Trigonal RuPdIrSi6 from first principles

RuPdIrSi6 was modelled from RuCoNiSi6 (P3m1; itself made from NiSi2 by substitution) by replacing Co by Pd, then replacing Ni by Ir.

How was it computed?
LDA: plane-wave DFT (GPAW), gave the structure
MACE-MPA-0: machine-learned potential, relaxed for itself
RPBE: plane-wave DFT (VASP), relaxed for itself

Computing times, on virtual CPUs of a shared server
Method | k-points | One run
LDA (GPAW) | 9×9×3 | 1.8 min on 2 CPUs
RPBE (VASP) | 9×9×3 | not given
r2SCAN (VASP) | 9×9×3 | not given
MACE-MPA-0 | n/a | under 1 s on 1 CPU
One run is the wall time to compute the 9-atom cell from scratch, at fixed geometry with those k-points, plus any analysis of its bands, orbitals and charges, which differs between methods.

The density of states is a broadened average over interpolated bands, and can be 20% or more from the value at the Fermi level itself.

Where are the atoms?
The crystal is trigonal (P3m1). Its primitive cell in extended XYZ format, in Å:
9
Lattice="-1.9962 3.4575 0 -1.9962 -3.4575 0 0 0 9.8103" pbc="T T T"
Si -1.996 1.153 8.989
Si 0 0 7.293
Si -1.996 -1.153 5.658
Si -1.996 1.153 4.11
Si 0 0 2.539
Si -1.996 -1.153 0.853
Pd 0 0 9.797
Ir -1.996 1.153 6.573
Ru -1.996 -1.153 3.239

What does the calculation predict?
Formation energy (eV/atom): LDA gives −0.404, MACE-MPA-0 gives −0.341
Volume per atom (Å³): LDA gives 15.05, MACE-MPA-0 gives 15.75, RPBE gives 15.89
Bulk modulus (GPa): MACE-MPA-0 gives 164
Density of states at E_F (states/eV per atom): LDA gives 0.35, RPBE gives 0.38

It has no band gap in LDA.

What is known of its stability?
At 0 K, MACE-MPA-0 finds a vibration that is very soft or unstable.